Mg4SnGeSi2N8 (P1)

This crystal was modelled from Mg2GeSiN4 (P21; itself made from MgSiN2 by substitution) by replacing 50% of the Ge by Sn in an ordered pattern.

How was it computed?
Structure relaxed by PBE in the program VASP. Also run on that structure: the hybrid HSE06@PBE (GPAW). Relaxed separately: the machine-learned potential MACE-MPA-0.

Computing times, on virtual CPUs of a shared server
Method | k-points | One run
PBE (VASP) | 5×5×4 | not given
GLLB-SC (GPAW) | 5×5×4 | 2.5 min on 6 CPUs
HSE06@PBE (GPAW) | 3×3×2 | 3.7 min on 4 CPUs
MACE-MPA-0 | n/a | under 1 s on 1 CPU
One run is the wall time to compute the 16-atom cell from scratch, at fixed geometry with those k-points, plus any analysis of its bands, orbitals and charges, which differs between methods.

The HSE06@PBE k-mesh misses a band edge, which was reached by a step of 0.09 eV along the PBE bands.

What does the calculation predict?
Property | Method and value
Band gap (eV) | PBE gives 2.65, HSE06@PBE gives 3.94
Formation energy (eV/atom) | PBE gives −0.806, MACE-MPA-0 gives −0.862
Volume per atom (Å³) | PBE gives 11.93, MACE-MPA-0 gives 12.05
Bulk modulus (GPa) | MACE-MPA-0 gives 145

In PBE the gap is indirect; the valence edge is mainly N p.

What is known of its stability?
At 0 K, MACE-MPA-0 finds no imaginary vibration in a supercell of 32 atoms. Its PBE energy of mixing from Mg2GeSiN4 and Mg2SnSiN4 in the P21 structure is +5 meV/atom.

Where are the atoms?
The crystal is triclinic (P1). Its primitive cell in extended XYZ format, in Å:
16
Lattice="5.5439 0.0005 -0.0112 0.0005 5.1649 -0.0037 -0.0138 -0.0047 6.666" pbc="T T T"
N 3.272 3.078 5.596
N 2.428 0.507 1.017
N 4.848 0.53 2.525
N 0.648 3.109 4.29
N 3.03 3.423 2.72
N 0.31 3.106 0.731
N 5.148 0.705 5.798
N 2.424 0.841 3.932
Mg 3.211 0.053 5.75
Mg 5.005 2.631 2.578
Mg 2.369 2.638 0.837
Mg 0.507 0.037 4.129
Si 2.349 2.606 4.135
Si 3.169 0.028 2.555
Sn 0.414 0.018 0.88
Ge 5.111 2.564 5.747